Magnetic moments of Sr2PrCr3O8 (P4/mmm)

The starting structure is that of Sr2YFe3O8 (P4/mmm), with Y replaced by Pr, and Fe replaced by Cr.

VASP relaxed the atoms and the lattice in PBE+U, with PBE PAW potentials (O, Cr_pv, Sr_sv, Pr_3), a 520 eV cutoff, Gaussian smearing of 0.05 eV, U = 3.7 eV on Cr d and 4×4×4 k-points along the computed cell's own vectors. r2SCAN was run once at that geometry, with no U, from the same starting spins. Its potential for Cr has the 3p shell in the core. The spins are collinear and spin–orbit coupling is left out, so no moment has an orbital part. An atom's moment is the part within a sphere round it, so the atoms' moments needn't add up to the cell's. In a test, such moments on V to Ni lay typically 0.2 to 0.4 μB from measured ordered moments. In a test, a search of spin orders like the one below ended with antiparallel spins for three in four known antiferromagnets, and with parallel ones for seven in eight ferromagnets.

Computing times, on virtual CPUs of a shared Intel Xeon server
Method | k-points | Work | Runs | Total CPU time
PBE+U (VASP) | 4×4×4 | 1 cell of 28 atoms, relaxed | 9 | 9.9 h
r2SCAN (VASP) | 4×4×4 | 1 cell of 28 atoms, fixed geometry | 1 | 2.1 h
A total includes any relaxation, mostly from another method's geometry, and further runs for band edges, spin states, other properties or references, whose cells and meshes can differ.

The 4f electrons of Pr are frozen in the core, as in Pr³⁺, so no computed moment includes theirs. By Hund's rules the free ion has 3.2 μB, from spin and orbit together, and a crystal's field can lower that. In a metal, r2SCAN tends to overstate moments. The PBE+U formation energy is against the pure elements, each relaxed by the same method but with no U on Cr. It includes the fitted corrections of Wang et al. (2021) that the Materials Project uses: −0.687 eV for each O and −1.999 eV for each Cr. In a test on known compounds, such values lay typically 0.05 eV per atom from measured enthalpies, and over 0.18 in one case of ten. It doesn't show whether the crystal is stable against other compounds.

The crystal is tetragonal (P4/mmm). Its 28-atom cell in POSCAR format:
Sr2PrCr3O8
1.0
-3.9491 -3.9491 0
-3.9491 3.9491 0
-3.9491 0 -11.8026
O Cr Sr Pr
16 6 4 2
Direct
0.0873 0.0873 0.8254
0.4127 0.4127 0.1746
0.9354 0.4354 0.6292
0.0646 0.5646 0.3708
0.9354 0.9354 0.6292
0.0646 0.0646 0.3708
0.75 0.25 0
0.75 0.75 0
0.5873 0.5873 0.8254
0.9127 0.9127 0.1746
0.4354 0.9354 0.6292
0.5646 0.0646 0.3708
0.4354 0.4354 0.6292
0.5646 0.5646 0.3708
0.25 0.75 0
0.25 0.25 0
0.1665 0.1665 0.667
0.3335 0.3335 0.333
0 0 0
0.6665 0.6665 0.667
0.8335 0.8335 0.333
0.5 0.5 0
0.5744 0.0744 0.8513
0.9256 0.4256 0.1487
0.0744 0.5744 0.8513
0.4256 0.9256 0.1487
0.75 0.25 0.5
0.25 0.75 0.5

Spin moments in μB, without the 4f electrons of Pr, in the same order of atoms:
PBE+U: 0.04 −0.04 0.00 0.00 0.00 0.00 0.00 0.00 −0.04 0.04 0.00 0.00 0.00 0.00 0.00 0.00 2.83 −2.83 −2.83 −2.83 2.83 2.83 0.00 0.00 0.00 0.00 0.00 0.00
r2SCAN: 0.06 −0.06 0.00 0.00 0.00 0.00 0.00 0.00 −0.06 0.06 0.00 0.00 0.00 0.00 0.00 0.00 2.70 −2.70 −2.68 −2.70 2.70 2.68 0.00 0.00 0.00 0.00 0.00 0.00

Property | Method and value
Net spin moment of the 28-atom cell, without the 4f electrons of Pr | PBE+U gives 0.00 μB, r2SCAN gives 0.00 μB
Formation energy | PBE+U gives −2.778 eV/atom
Volume | PBE+U gives 13.15 Å³ per atom

In PBE+U the state given has antiparallel spins that cancel, and no gap or one of under 0.1 eV. Its spins started with sizes of 4 μB on Cr. The cell was doubled to hold this order. The crystal was first relaxed from a start with parallel spins, and two other patterns of signs were then tried at that geometry. The lower lay 26 meV per atom of Cr below the first state, so it was relaxed in its turn and is the one given. The first had parallel spins, with a net moment of 18.00 μB for this cell. An order that wasn't tried may lie lower. The relaxation kept the symmetry of the atoms and their starting spins. Any distortions of under 0.02 Å were then averaged out.